Relaxed structures from a DFT study of Si on F's site in YOF (R-3m)

They can include metastable forms and reference structures, such as a clean host or a free molecule. Learned potentials proposed many of the starting structures, and made any amorphous part.

A periodic cell (F43O44SiY44, charge -5), relaxed in r2SCAN:
132
Lattice="-1.8981 -1.0959 12.5995 -11.3886 2.1917 -6.2998 3.7962 -10.9587 -6.2998" pbc="T T T"
O -7.607 -8.769 -10.354
O -5.694 -7.797 -8.54
O -7.577 -4.492 -8.514
Y -7.664 -8.808 -8.045
Y -3.77 -8.845 -7.998
Y -5.692 -5.558 -8.012
F -1.865 -9.843 -6.999
F -3.816 -6.5 -7.024
F -7.613 -6.728 -6.901
F -9.455 -3.312 -6.92
F -3.574 -8.498 -5.682
F -9.493 1.096 -5.663
F -0.005 -8.741 -5.61
F -9.47 -5.46 -5.593
F -1.893 -5.481 -5.64
F -5.722 -5.44 -5.632
F -7.551 -2.219 -5.581
Y 1.887 -9.85 -4.571
Y 0.054 -6.567 -4.564
Y -5.655 -3.299 -4.563
Y -7.614 -0.006 -4.625
Y -1.922 -9.797 -4.472
Y -7.594 -6.606 -4.531
Y -3.704 -6.54 -4.467
Y -9.485 -3.251 -4.534
Y -5.159 -9.594 -4.404
O -9.482 -1.085 -4.054
O 1.912 -7.672 -3.991
O -1.758 -7.577 -3.976
O -5.678 -7.469 -4.006
O -7.599 -4.371 -3.985
O -3.753 -4.332 -4.009
O -5.693 -1.099 -4.033
O -11.385 -0.044 -2.404
O -7.585 0.001 -2.437
O 1.882 -9.807 -2.325
O -7.584 -6.554 -2.274
O 0.047 -6.541 -2.25
O -5.668 -3.278 -2.328
O -1.896 -3.301 -2.25
O -9.519 -3.228 -2.263
O -3.834 0.051 -2.258
O -5.802 -9.889 -2.204
O -1.794 -9.853 -2.19
O -3.756 -6.431 -2.197
Y -5.604 -7.7 -1.761
Y -1.95 -7.674 -1.758
Y 0.057 -4.308 -1.808
Y -1.862 -1.091 -1.751
Y 1.873 -7.663 -1.697
Y -9.473 -7.602 -1.72
Y -7.591 -4.359 -1.74
Y -3.783 -4.324 -1.721
Y -5.708 -1.064 -1.735
Y -9.475 -1.002 -1.562
F -1.862 -5.451 -0.652
F -9.485 -5.443 -0.697
F -5.721 -5.438 -0.677
F -7.397 -2.25 -0.739
F -3.783 -2.175 -0.702
F -0.019 -2.18 -0.657
F 0.037 -8.754 -0.629
F -7.608 -8.707 -0.636
F -3.783 -8.736 -0.585
F -8.136 0.291 -0.11
F -9.495 -2.124 0.361
F -0.045 -10.966 0.703
F -5.697 -7.652 0.687
F -1.889 -7.653 0.709
F -9.527 -7.647 0.683
F -7.626 -4.446 0.699
F -3.819 -4.384 0.681
F 0.015 -4.376 0.675
F -5.612 -1.076 0.652
F -1.924 -1.07 0.671
Si -11.052 0.604 0.65
Y -7.6 -8.808 1.71
Y 0.008 -8.749 1.745
Y -5.734 -5.499 1.712
Y -1.905 -5.468 1.704
Y -7.652 -2.232 1.738
Y -3.841 -2.169 1.713
Y 0.01 -2.211 1.701
Y -11.405 -2.121 1.746
Y -3.811 -8.758 1.753
Y -9.498 -5.487 1.783
O -5.724 -3.314 2.242
O -1.927 -3.275 2.23
O -5.7 -9.847 2.273
O -1.907 -9.827 2.309
O 1.872 -9.825 2.278
O -7.617 -6.653 2.305
O -3.821 -6.577 2.268
O 0.009 -6.549 2.291
O -3.787 0.017 2.293
O -9.468 -3.41 2.443
O -7.395 -0.183 2.37
O -5.762 -5.51 3.939
O -1.947 -5.49 3.93
O -3.822 -8.774 4.022
O -0.014 -8.723 4.021
O -3.86 -2.217 3.951
O -11.257 -2.276 4.125
O -7.571 -2.229 4.053
Y -11.495 -0.043 4.428
Y -3.833 -6.565 4.549
Y -5.716 -3.307 4.545
Y -1.913 -3.255 4.537
Y -3.804 -0.006 4.546
Y -1.898 -9.851 4.583
Y -0.019 -6.524 4.574
Y -9.433 -3.323 4.623
Y -7.588 0.072 4.556
F -2.023 -1.013 5.389
F -3.925 -4.508 5.489
F -0.058 -10.906 5.647
F -1.906 -7.637 5.598
F -7.558 -4.436 5.62
F -9.431 -1.112 5.638
F -5.7 -1.092 5.624
F -0.363 -4.499 5.664
F -2.512 -3.07 6.697
F -5.705 -3.286 6.937
F 0.058 -6.621 6.984
F -7.593 0.038 7.005
Y -5.757 -1.073 8.034
Y -3.712 -4.318 8.093
Y -2.064 -1.179 8.099
O -1.892 -5.563 8.53
O -4.036 -2.18 8.672
O -1.508 -3.056 9.136
O -1.966 -0.929 10.419

A periodic cell (F43O44SiY44, charge -4, atomic moments summing to 0.6 μB), relaxed in r2SCAN:
132
Lattice="-1.8981 -1.0959 12.5995 -11.3886 2.1917 -6.2998 3.7962 -10.9587 -6.2998" pbc="T T T"
O -7.623 -8.76 -10.389
O -5.691 -7.795 -8.565
O -7.577 -4.481 -8.544
Y -7.697 -8.761 -8.083
Y -3.78 -8.839 -7.992
Y -5.7 -5.562 -8.025
F -1.882 -9.843 -6.981
F -7.598 -6.658 -6.956
F -3.805 -6.54 -7.015
F -9.453 -3.358 -6.902
F -9.482 1.09 -5.655
F -0.023 -8.729 -5.605
F -3.599 -8.54 -5.589
F -9.477 -5.524 -5.598
F -5.686 -5.504 -5.606
F -1.893 -5.484 -5.629
F -7.546 -2.217 -5.595
Y 1.892 -9.834 -4.583
Y -7.57 -6.748 -4.561
Y 0.028 -6.551 -4.56
Y -5.676 -3.31 -4.57
Y -7.622 -0.012 -4.615
Y -1.834 -9.843 -4.55
Y -3.716 -6.475 -4.526
Y -9.471 -3.279 -4.542
Y -5.213 -9.682 -4.396
O -9.477 -1.106 -4.06
O 1.896 -7.65 -4.013
O -7.594 -4.408 -4.006
O -3.748 -4.328 -4.012
O -5.698 -1.113 -4.031
O -1.844 -7.625 -3.947
O -5.567 -7.541 -3.926
O -11.348 -0.026 -2.411
O -7.587 0.001 -2.43
O -1.896 -9.795 -2.26
O 1.842 -9.77 -2.339
O -7.575 -6.574 -2.281
O 0.037 -6.54 -2.256
O -5.666 -3.302 -2.333
O -9.504 -3.224 -2.254
O -5.614 -9.796 -2.193
O -3.744 -6.519 -2.24
O -1.906 -3.303 -2.248
O -3.849 0.049 -2.246
Y -7.596 -4.362 -1.761
Y 0.052 -4.296 -1.796
Y 1.892 -7.652 -1.704
Y -9.492 -7.6 -1.703
Y -5.679 -7.639 -1.692
Y -1.865 -7.625 -1.705
Y -3.778 -4.352 -1.728
Y -5.717 -1.086 -1.745
Y -1.874 -1.099 -1.714
Y -9.492 -1.008 -1.597
F -7.568 -8.722 -0.651
F -1.883 -5.459 -0.654
F -9.484 -5.442 -0.704
F -5.704 -5.449 -0.681
F -7.412 -2.254 -0.736
F -3.805 -2.201 -0.709
F -0.02 -2.178 -0.653
F -0.007 -8.759 -0.648
F -3.748 -8.713 -0.621
F -8.212 0.308 -0.12
F -9.491 -1.933 0.427
Si -11.167 0.943 0.637
F -0.016 -10.974 0.683
F -5.69 -7.651 0.696
F -9.514 -7.647 0.678
F -1.873 -7.638 0.725
F -7.625 -4.438 0.683
F -3.816 -4.388 0.684
F 0.004 -4.387 0.674
F -5.618 -1.074 0.653
F -1.952 -1.077 0.674
Y -7.598 -8.815 1.712
Y -3.808 -8.76 1.745
Y -5.738 -5.493 1.724
Y -1.895 -5.462 1.724
Y -3.849 -2.197 1.717
Y 0.019 -2.213 1.694
Y 0.015 -8.737 1.762
Y -9.501 -5.478 1.763
Y -7.668 -2.208 1.756
Y -11.364 -2.043 1.78
O -5.746 -3.324 2.241
O -1.925 -3.268 2.242
O -5.692 -9.851 2.274
O -1.901 -9.836 2.3
O 1.85 -9.815 2.335
O -7.612 -6.649 2.3
O -3.813 -6.576 2.274
O 0.02 -6.545 2.303
O -3.792 0.016 2.291
O -9.457 -3.413 2.424
O -7.339 -0.109 2.402
O -1.935 -5.485 3.949
O -3.912 -2.222 3.934
O -3.823 -8.779 4.019
O -0.033 -8.709 4.035
O -5.748 -5.524 3.954
O -7.558 -2.244 4.077
O -11.287 -2.316 4.192
Y -11.44 -0.05 4.413
Y -3.818 -6.569 4.545
Y -1.912 -3.236 4.532
Y -3.85 0.02 4.54
Y -1.904 -9.845 4.572
Y -0.016 -6.508 4.593
Y -9.447 -3.335 4.609
Y -5.706 -3.338 4.552
Y -7.584 -0.051 4.608
F -2.056 -1.052 5.16
F -3.898 -4.501 5.512
F -1.92 -7.636 5.612
F -7.569 -4.476 5.63
F -0.286 -4.409 5.64
F -9.434 -1.096 5.634
F -5.693 -1.062 5.627
F -0.085 -10.893 5.66
F -2.456 -3.035 6.716
F -5.71 -3.276 6.928
F 0.043 -6.591 6.973
F -7.593 0.029 7.003
Y -3.692 -4.299 8.09
Y -5.76 -1.082 8.051
Y -2.102 -1.139 8.181
O -1.887 -5.547 8.536
O -4.044 -2.188 8.696
O -1.461 -3.022 9.16
O -1.982 -0.932 10.475

A periodic cell (F21O22SiY22, charge -3), relaxed in r2SCAN:
66
Lattice="7.5924 -6.5752 0 -7.5924 -2.1917 6.2998 -1.8981 -7.6711 -6.2998" pbc="T T T"
F 0.057 -8.851 -5.661
Y 3.82 -13.179 -4.617
Y -1.866 -9.925 -4.628
Y 1.97 -9.883 -4.552
O -1.835 -7.696 -4.289
O 0.082 -10.953 -3.961
O 3.847 -11.049 -4.014
O 1.865 -7.718 -4.001
O -1.857 -9.938 -2.377
O 5.691 -9.861 -2.392
O -3.683 -6.667 -2.397
O 0.063 -6.54 -2.388
O 2.047 -9.913 -2.339
O 0.103 -13.16 -2.213
O 3.812 -6.581 -2.202
Y -1.714 -7.783 -2.034
Y 0.087 -10.981 -1.728
Y 3.885 -11.032 -1.705
Y -3.792 -10.933 -1.708
Y -5.598 -7.685 -1.708
Y 1.943 -7.69 -1.746
Y 5.693 -7.695 -1.735
Y -0.037 -4.398 -1.669
F 0.281 -8.915 -0.839
F 1.992 -12.056 -0.725
F -5.674 -12.03 -0.683
F -1.845 -12.013 -0.724
F -7.533 -8.78 -0.679
F 3.792 -8.824 -0.686
F 1.904 -5.509 -0.682
F -0.076 -2.18 -0.663
F -4.452 -9.17 -0.463
F -1.881 -4.481 -0.333
Si -2.039 -7.482 0.383
F -1.827 -14.192 0.654
F 0.02 -11 0.67
F 5.622 -7.672 0.656
F 1.927 -7.645 0.708
F -5.766 -7.537 0.746
F 3.799 -4.384 0.709
F -3.733 -11.107 0.756
F -3.948 -4.353 0.838
F 0.22 -4.342 0.762
Y -1.869 -12.042 1.734
Y 3.758 -8.779 1.731
Y -7.516 -8.728 1.67
Y -0.095 -8.673 1.729
Y -3.777 -8.73 1.785
Y 1.934 -5.491 1.799
Y -5.731 -5.442 1.828
Y -1.946 -5.417 1.843
O 1.832 -9.843 2.335
O -7.6 -6.573 2.34
O 3.831 -6.566 2.307
O -1.89 -3.172 2.329
O -1.887 -9.93 2.389
O -3.962 -6.483 2.535
O 0.115 -6.466 2.456
O -3.854 -2.216 3.913
O -0.027 -8.727 4.085
O -5.788 -5.43 4.139
O -1.898 -5.448 4.125
Y -3.829 -6.553 4.638
Y 0.022 -6.543 4.6
Y -5.721 -3.247 4.559
F -1.895 -7.634 5.641

A periodic cell (F21O22SiY22, charge -3), relaxed in r2SCAN:
66
Lattice="7.5924 -6.5752 0 -7.5924 -2.1917 6.2998 -1.8981 -7.6711 -6.2998" pbc="T T T"
F 0.045 -8.825 -5.669
Y 3.812 -13.16 -4.632
Y -1.863 -9.924 -4.63
Y 1.966 -9.869 -4.567
O -1.87 -7.712 -4.272
O 3.841 -10.992 -4.083
O 0.096 -10.947 -3.993
O 1.865 -7.711 -3.999
O -1.837 -9.982 -2.391
O 5.698 -9.881 -2.41
O -3.716 -6.574 -2.409
O -0.021 -6.57 -2.394
O 2.048 -9.925 -2.347
O 0.095 -13.137 -2.222
Y -1.861 -7.822 -1.996
Y 1.908 -7.688 -1.759
Y -3.793 -10.953 -1.74
Y 0.089 -10.97 -1.741
Y 3.879 -11.006 -1.708
Y -5.625 -7.67 -1.741
Y 5.68 -7.705 -1.733
Y -0.055 -4.433 -1.689
F -3.99 -8.918 -0.896
F 0.283 -8.924 -0.868
F -5.677 -12.051 -0.677
F 1.976 -12.083 -0.689
F -1.87 -12.029 -0.702
F -7.553 -8.762 -0.68
F 3.787 -8.803 -0.7
F 1.882 -5.533 -0.697
F -0.081 -2.205 -0.661
F -1.884 -4.486 -0.339
Si -1.896 -7.463 0.464
F 5.612 -7.668 0.646
F -1.845 -14.215 0.662
F 0.02 -10.978 0.67
F -3.778 -10.946 0.692
F -5.676 -7.683 0.695
F 1.929 -7.667 0.718
F 3.794 -4.405 0.688
F 0.196 -4.355 0.787
F -3.955 -4.335 0.807
Y -1.873 -12.029 1.705
Y -7.543 -8.758 1.681
Y 3.75 -8.782 1.745
Y -3.726 -8.693 1.761
Y -0.067 -8.694 1.769
Y -5.723 -5.458 1.8
Y 1.928 -5.491 1.79
Y -1.92 -5.409 1.841
O 1.849 -9.873 2.349
O -7.584 -6.591 2.29
O 3.833 -6.578 2.308
O -1.906 -3.161 2.323
O -1.885 -9.942 2.392
O -3.959 -6.479 2.5
O 0.148 -6.471 2.487
O -3.879 -2.228 3.969
O -3.785 -8.769 4.067
O -0.027 -8.749 4.101
O -5.798 -5.46 4.129
O -1.904 -5.467 4.115
Y -3.832 -6.567 4.619
Y 0.021 -6.551 4.607
Y -5.733 -3.28 4.572
F -1.899 -7.645 5.632

A periodic cell (F21O22SiY22, charge -3), relaxed in r2SCAN:
66
Lattice="7.5924 -6.5752 0 -7.5924 -2.1917 6.2998 -1.8981 -7.6711 -6.2998" pbc="T T T"
F 0.019 -8.792 -5.655
Y 3.765 -13.149 -4.606
Y -1.896 -9.89 -4.588
Y 1.933 -9.85 -4.589
O -1.943 -7.668 -4.176
O 1.926 -14.223 -3.968
O 3.81 -11.013 -4.033
O 0.012 -10.92 -4.011
O 1.813 -7.713 -4.003
O 1.952 -9.902 -2.432
O -1.846 -9.83 -2.361
O -0.009 -6.681 -2.318
O -3.873 -6.533 -2.333
O 0.06 -13.047 -2.19
O 5.757 -9.94 -2.22
O 3.685 -6.5 -2.124
Y -2.003 -7.601 -1.855
Y -3.771 -10.94 -1.754
Y 0.018 -10.873 -1.651
Y 3.8 -10.946 -1.74
Y -5.713 -7.665 -1.732
Y 1.881 -7.709 -1.7
Y 5.636 -7.692 -1.73
Y -0.024 -4.461 -1.698
F -4.074 -8.889 -0.849
F -1.931 -5.408 -0.801
F -5.744 -12.067 -0.745
F -1.878 -12.01 -0.706
F -7.61 -8.774 -0.696
F 3.781 -8.813 -0.707
F 1.912 -11.99 -0.611
F 1.82 -5.441 -0.611
F -0.034 -2.188 -0.643
F 0.983 -9.29 -0.339
F -3.887 -11.094 0.567
Si -1.719 -8.085 0.596
F -1.884 -14.215 0.653
F -5.756 -7.665 0.68
F 5.622 -7.69 0.669
F -3.706 -4.4 0.677
F -0.036 -4.384 0.719
F 3.808 -4.367 0.669
F 2.114 -7.505 0.755
F -0.072 -11.059 0.935
Y -7.604 -8.794 1.72
Y 3.857 -8.817 1.749
Y -1.883 -5.649 1.698
Y -1.933 -12.061 1.772
Y -3.888 -8.741 1.825
Y 0.383 -8.592 1.82
Y -5.74 -5.513 1.766
Y 1.956 -5.394 1.795
O 2.056 -9.986 2.332
O -7.602 -6.679 2.349
O -1.868 -3.245 2.32
O -3.911 -6.516 2.399
O 0.205 -6.447 2.458
O -2.522 -10.233 2.599
O -0.001 -8.806 4.03
O -1.889 -5.495 4.044
O -3.87 -2.208 3.961
O -5.78 -5.494 4.072
Y -3.827 -6.542 4.575
Y 0.003 -6.542 4.601
Y -5.702 -3.329 4.574
F -1.878 -7.669 5.628

A periodic cell (F21O22SiY22, charge -2, atomic moments summing to 0.6 μB), relaxed in r2SCAN:
66
Lattice="7.5924 -6.5752 0 -7.5924 -2.1917 6.2998 -1.8981 -7.6711 -6.2998" pbc="T T T"
F -0.035 -8.725 -5.65
Y 3.787 -13.079 -4.616
Y 1.835 -9.851 -4.6
Y -1.918 -9.821 -4.592
O 3.808 -10.913 -4.079
O -1.947 -7.622 -4.057
O 1.947 -14.141 -4.014
O -0.056 -10.892 -4.035
O 1.793 -7.663 -3.969
O 1.914 -9.869 -2.434
O -1.902 -9.759 -2.379
O -3.819 -6.466 -2.38
O -5.684 -9.869 -2.294
O 5.676 -9.814 -2.311
O -0.049 -12.968 -2.242
O -0.044 -6.68 -2.184
Y 1.775 -14.187 -1.815
Y 3.757 -10.903 -1.776
Y -2.039 -7.579 -1.771
Y 5.697 -7.638 -1.751
Y -3.761 -10.851 -1.663
Y 1.908 -7.707 -1.691
Y -0.02 -4.388 -1.701
Y -0.024 -10.814 -1.58
F -4.088 -8.593 -0.851
F -5.767 -12.055 -0.725
F -2.064 -12.146 -0.722
F 2.035 -12.07 -0.723
F -7.584 -8.711 -0.651
F 3.806 -8.744 -0.703
F -1.95 -5.488 -0.657
F 1.864 -5.41 -0.723
F -0.018 -2.193 -0.705
F 1.193 -9.365 -0.212
Si -1.706 -9.243 0.447
F 0.057 -11.591 0.583
F 5.667 -7.626 0.637
F -1.877 -14.225 0.666
F -4.037 -10.962 0.706
F 2.041 -7.398 0.686
F -3.773 -4.328 0.694
F -0.046 -4.337 0.674
F 3.755 -4.346 0.662
F -5.784 -7.641 0.751
Y -1.891 -12.035 1.679
Y -3.96 -8.722 1.721
Y -5.7 -5.508 1.738
Y -7.639 -8.767 1.775
Y 3.772 -8.708 1.773
Y -1.942 -5.384 1.757
Y 1.884 -5.391 1.8
Y 0.38 -8.534 1.862
O 1.971 -9.973 2.325
O -1.782 -9.79 2.27
O -3.788 -6.575 2.256
O -0.073 -6.413 2.287
O -1.902 -3.211 2.298
O -7.647 -6.662 2.422
O -3.813 -8.764 4.004
O -5.722 -5.49 4
O -1.967 -5.422 3.992
O -0.024 -8.742 4.106
Y 0.013 -6.524 4.547
Y -3.815 -6.539 4.551
Y -5.679 -3.234 4.557
F -1.93 -7.601 5.595

A periodic cell (F21O22SiY22, atomic moments summing to 0.6 μB), relaxed in r2SCAN:
66
Lattice="7.5924 -6.5752 0 -7.5924 -2.1917 6.2998 -1.8981 -7.6711 -6.2998" pbc="T T T"
F -0.004 -8.767 -5.601
Y 3.756 -13.154 -4.604
Y 1.903 -9.86 -4.605
Y -1.903 -9.846 -4.597
O -0.023 -10.992 -4.067
O 3.798 -10.986 -4.057
O -1.921 -7.645 -4.09
O 1.938 -7.667 -4.044
O -0.097 -13.217 -2.355
O 1.914 -9.896 -2.419
O 0.032 -6.664 -2.362
O -3.882 -6.622 -2.364
O -1.85 -9.831 -2.312
O 5.675 -9.798 -2.336
O -5.692 -9.801 -2.214
Y -1.935 -7.641 -1.867
Y 0.003 -11.005 -1.817
Y 3.758 -10.958 -1.796
Y 1.87 -7.736 -1.738
Y 5.68 -7.68 -1.74
Y -5.753 -7.636 -1.745
Y -0.054 -4.433 -1.722
Y -3.765 -10.852 -1.641
F -1.987 -5.42 -1.124
F -5.737 -12.03 -0.666
F -1.86 -11.994 -0.692
F 1.856 -12.049 -0.734
F 0.322 -9.149 -0.659
F -7.625 -8.755 -0.668
F 3.751 -8.806 -0.683
F 1.846 -5.514 -0.655
F -0.019 -2.174 -0.672
F -3.662 -8.714 -0.603
F -1.92 -14.223 0.626
F 5.644 -7.652 0.645
F -3.794 -10.965 0.684
F -5.674 -7.659 0.662
Si -1.034 -7.026 0.723
F -3.811 -4.402 0.65
F 3.764 -4.4 0.676
F -0.137 -4.328 0.709
F 0.023 -11.123 0.797
F 1.914 -7.715 0.779
Y -1.916 -12.09 1.728
Y -7.566 -8.789 1.71
Y 1.832 -5.495 1.693
Y 0.121 -9.074 1.768
Y -3.76 -8.731 1.769
Y 3.779 -8.688 1.753
Y -5.732 -5.564 1.784
Y -2.209 -5.207 2.009
O -0.17 -6.607 2.237
O -1.9 -9.871 2.262
O -7.621 -6.645 2.325
O 3.736 -6.541 2.27
O 2.046 -9.974 2.362
O -3.881 -6.566 2.418
O -1.921 -3.078 2.384
O -3.81 -8.781 4.043
O 0.028 -8.797 4.015
O -5.753 -5.512 4.07
O -1.942 -5.415 4.173
Y -0.056 -6.605 4.584
Y -5.675 -3.31 4.62
Y -3.864 -6.607 4.652
F -1.915 -7.678 5.597

A periodic cell (F21O22SiY22, atomic moments summing to 0.6 μB), relaxed in r2SCAN:
66
Lattice="7.5924 -6.5752 0 -7.5924 -2.1917 6.2998 -1.8981 -7.6711 -6.2998" pbc="T T T"
F 0.03 -8.773 -5.609
Y 3.792 -13.158 -4.609
Y -1.872 -9.857 -4.599
Y 1.937 -9.868 -4.604
O 0.009 -10.996 -4.069
O 3.834 -10.989 -4.075
O -1.882 -7.655 -4.094
O -0.075 -13.225 -2.368
O 1.96 -9.913 -2.42
O -3.837 -6.621 -2.372
O 0.062 -6.641 -2.365
O -1.833 -9.847 -2.325
O 5.697 -9.814 -2.338
O -5.662 -9.809 -2.216
Y -1.884 -7.654 -1.868
Y 0.032 -11.001 -1.819
Y 3.8 -10.971 -1.801
Y 1.901 -7.739 -1.759
Y -5.714 -7.646 -1.75
Y 5.702 -7.694 -1.727
Y -0.027 -4.428 -1.727
Y -3.733 -10.848 -1.647
F -1.947 -5.416 -1.083
F 0.288 -9.07 -0.778
F 1.88 -12.068 -0.741
F -5.696 -12.04 -0.665
F -1.821 -12.002 -0.688
F -7.574 -8.752 -0.667
F 3.778 -8.797 -0.685
F 1.867 -5.53 -0.656
F -0.004 -2.209 -0.659
F -3.646 -8.704 -0.622
F -1.881 -14.235 0.621
F 5.67 -7.649 0.644
F -3.789 -4.398 0.645
F -3.757 -10.951 0.681
F -5.634 -7.661 0.675
F -0.111 -4.371 0.728
F 3.783 -4.409 0.675
F 0.069 -11.084 0.765
F 1.911 -7.73 0.78
Si -1.111 -7.127 0.765
Y -1.883 -12.091 1.717
Y -7.534 -8.784 1.703
Y 3.804 -8.692 1.749
Y 1.849 -5.503 1.69
Y 0.15 -9.083 1.815
Y -3.712 -8.726 1.766
Y -5.695 -5.561 1.781
Y -2.17 -5.2 1.996
O -0.17 -6.646 2.225
O -5.627 -9.865 2.255
O -1.866 -9.897 2.29
O -7.59 -6.627 2.311
O 3.764 -6.543 2.267
O 2.082 -9.98 2.37
O -3.853 -6.554 2.425
O -1.898 -3.073 2.371
O -3.776 -8.78 4.035
O 0.062 -8.809 4.042
O -5.726 -5.513 4.078
O -1.903 -5.409 4.162
Y -3.834 -6.605 4.648
Y -0.026 -6.607 4.585
Y -5.634 -3.314 4.63
F -1.892 -7.677 5.592

A periodic cell (F43O44SiY44, charge +5), relaxed in r2SCAN:
132
Lattice="-1.8981 -1.0959 12.5995 -11.3886 2.1917 -6.2998 3.7962 -10.9587 -6.2998" pbc="T T T"
O -7.583 -8.757 -10.311
O -5.683 -7.66 -8.542
O -7.577 -4.369 -8.548
Y -7.594 -8.758 -8.108
Y -3.771 -8.74 -8.029
Y -5.661 -5.461 -8.021
F -7.604 -6.617 -7.011
F -3.775 -6.579 -6.968
F -9.497 -3.206 -7.021
F -1.911 -9.84 -6.937
F 0.081 -8.81 -5.644
F -3.775 -8.742 -5.568
F -5.645 -5.478 -5.572
F -1.885 -5.503 -5.597
F -9.519 -5.414 -5.615
F -7.6 -2.105 -5.628
F -9.493 1.031 -5.553
Y -7.599 -6.267 -4.81
Y 0.031 -6.594 -4.582
Y -3.715 -6.549 -4.627
Y -9.535 -3.208 -4.577
Y -1.833 -9.877 -4.546
Y 1.895 -9.865 -4.541
O -8.941 -7.972 -4.486
O -6.286 -7.997 -4.508
Y -5.665 -3.217 -4.535
Y -7.595 0.014 -4.503
O -1.872 -7.674 -4.026
O 1.905 -7.647 -3.998
O -3.793 -4.411 -3.998
O -9.52 -1.082 -3.995
O -5.709 -1.076 -3.952
O -7.599 -4.286 -3.927
Si -7.594 -8.748 -3.521
O -6.24 -9.539 -2.55
O -8.94 -9.531 -2.542
O -7.585 -7.187 -2.548
O -3.93 -6.681 -2.385
O -1.844 -9.858 -2.26
O 1.906 -9.846 -2.312
O -0.014 -6.566 -2.296
O -1.929 -3.351 -2.259
O -9.53 -3.251 -2.293
O -5.678 -3.25 -2.251
O -11.427 0.006 -2.317
O -7.625 0.021 -2.251
O -3.838 0.014 -2.229
Y -1.885 -7.677 -1.766
Y 1.884 -7.65 -1.765
Y -0.005 -4.394 -1.759
Y -9.546 -1.07 -1.754
Y -3.836 -4.43 -1.737
Y -7.604 -4.177 -1.675
Y -5.733 -1.055 -1.673
Y -2.075 -1.207 -1.644
Y -5.664 -7.662 -1.47
Y -9.513 -7.637 -1.48
F -3.93 -8.918 -0.755
F -9.287 -5.507 -0.759
F -5.892 -5.528 -0.784
F -0.064 -1.998 -0.774
F 0.031 -8.75 -0.684
F -1.964 -5.546 -0.72
F -7.629 -2.158 -0.661
F -3.822 -2.216 -0.658
F -9.557 1.118 -0.701
F -7.583 -8.756 -0.429
F -1.946 -7.744 0.64
F -3.881 -4.437 0.636
F -0.032 -4.307 0.617
F -0.036 -10.926 0.719
F -7.573 -4.335 0.732
F -9.505 -1.139 0.73
F -5.722 -1.101 0.726
F -1.935 -1.11 0.724
F -9.538 -7.62 0.752
F -5.624 -7.627 0.757
Y -9.246 0.949 1.51
Y -0.065 -8.72 1.666
Y -1.935 -5.478 1.706
Y -11.374 -2.289 1.677
Y -0.048 -2.194 1.75
Y -3.78 -8.774 1.786
Y -7.573 -8.749 1.835
Y -9.461 -5.465 1.795
Y -5.679 -5.464 1.799
Y -7.548 -2.241 1.812
Y -3.811 -2.204 1.774
O -11.396 0.686 1.801
O -0.03 -6.57 2.243
O -5.683 -9.85 2.316
O -1.867 -9.845 2.326
O -7.576 -6.562 2.322
O -3.776 -6.58 2.317
O -9.495 -3.283 2.336
O -1.934 -3.321 2.281
O -3.787 -0.009 2.308
O -5.672 -3.296 2.356
O -7.542 -0.026 2.424
O 0.154 -8.822 3.918
O -11.398 -2.024 3.924
O -3.76 -8.777 4.031
O -5.664 -5.489 4.043
O -1.874 -5.497 4
O -7.556 -2.235 4.076
O -3.772 -2.188 4.054
Y 0.003 -6.568 4.522
Y -1.9 -3.325 4.54
Y -1.878 -9.856 4.573
Y -3.76 -6.579 4.573
Y -9.479 -3.278 4.587
Y -5.649 -3.323 4.628
Y -3.754 0.01 4.554
Y -7.406 -0.099 4.657
Y -11.389 -0.029 4.819
F 0.149 -11.097 5.533
F -9.429 -0.897 5.539
F -1.814 -7.699 5.594
F -0.012 -4.371 5.62
F -1.836 -1.054 5.603
F -7.584 -4.396 5.678
F -3.766 -4.398 5.66
F -5.648 -1.103 5.658
F 0.094 -6.582 6.944
F -1.885 -3.321 7.034
F -7.553 -0.018 7.046
F -5.667 -3.267 7.053
Y -2.151 -1.23 7.808
Y -3.808 -4.433 8.063
Y -5.743 -1.089 8.104
O -1.865 -5.504 8.576
O -3.837 -2.222 8.729

A periodic cell (F21O22SiY22, charge +5), relaxed in r2SCAN:
66
Lattice="7.5924 -6.5752 0 -7.5924 -2.1917 6.2998 -1.8981 -7.6711 -6.2998" pbc="T T T"
F 0.044 -8.717 -5.571
F 1.916 -11.995 -5.541
Y 3.819 -13.111 -4.506
Y 1.865 -9.889 -4.47
Y -1.808 -9.79 -4.538
O 0.015 -10.975 -4.001
O 3.804 -10.914 -3.972
O -1.907 -7.64 -3.976
O 1.864 -7.688 -3.864
O -0.186 -13.264 -2.476
O 5.723 -9.718 -2.362
O -1.869 -9.857 -2.292
O -5.693 -9.842 -2.309
O -3.835 -6.529 -2.265
O -0.03 -6.55 -2.282
O 1.83 -9.883 -2.195
Y -0.07 -11.035 -1.752
Y -3.773 -10.949 -1.808
Y -5.767 -7.646 -1.815
Y -1.94 -7.641 -1.79
Y 0.052 -4.38 -1.803
Y 3.777 -10.936 -1.746
Y 1.706 -7.746 -1.64
Y 5.834 -7.727 -1.472
F -3.797 -8.749 -0.821
F 2.129 -5.617 -0.776
F -1.93 -12.114 -0.724
F 1.794 -12.114 -0.707
F -7.666 -8.783 -0.73
F 3.743 -8.483 -0.735
F -1.883 -5.464 -0.714
F -5.694 -11.995 -0.628
F -0.132 -8.669 -0.585
F 0.111 -2.308 -0.632
F -3.797 -11.055 0.643
F -5.807 -7.704 0.63
F -3.795 -4.325 0.629
F -1.864 -14.204 0.728
F -0.021 -11.005 0.727
F 5.769 -7.651 0.727
F 0.106 -4.597 0.699
F 1.782 -7.599 0.835
Y -4.202 -9.025 1.292
Y -1.888 -5.15 1.543
Y -1.906 -12.123 1.69
Y 0.261 -8.99 1.655
Y -7.663 -8.756 1.749
Y 3.831 -8.696 1.741
O -3.337 -6.93 1.695
Y -5.689 -5.533 1.659
Y 2.029 -5.413 1.651
O -1.991 -9.29 1.754
O -1.85 -3.156 2.247
O 2.035 -9.979 2.287
O -0.775 -7.038 2.278
O -7.574 -6.553 2.285
O 3.822 -6.536 2.256
Si -2.197 -7.824 2.504
O -3.096 -8.348 3.757
O -0.006 -8.899 3.948
O -5.533 -5.592 3.902
O -1.995 -5.456 3.879
Y -0.047 -6.632 4.642
Y -5.623 -3.316 4.574
Y -3.739 -6.426 4.823
F -1.831 -7.593 5.765
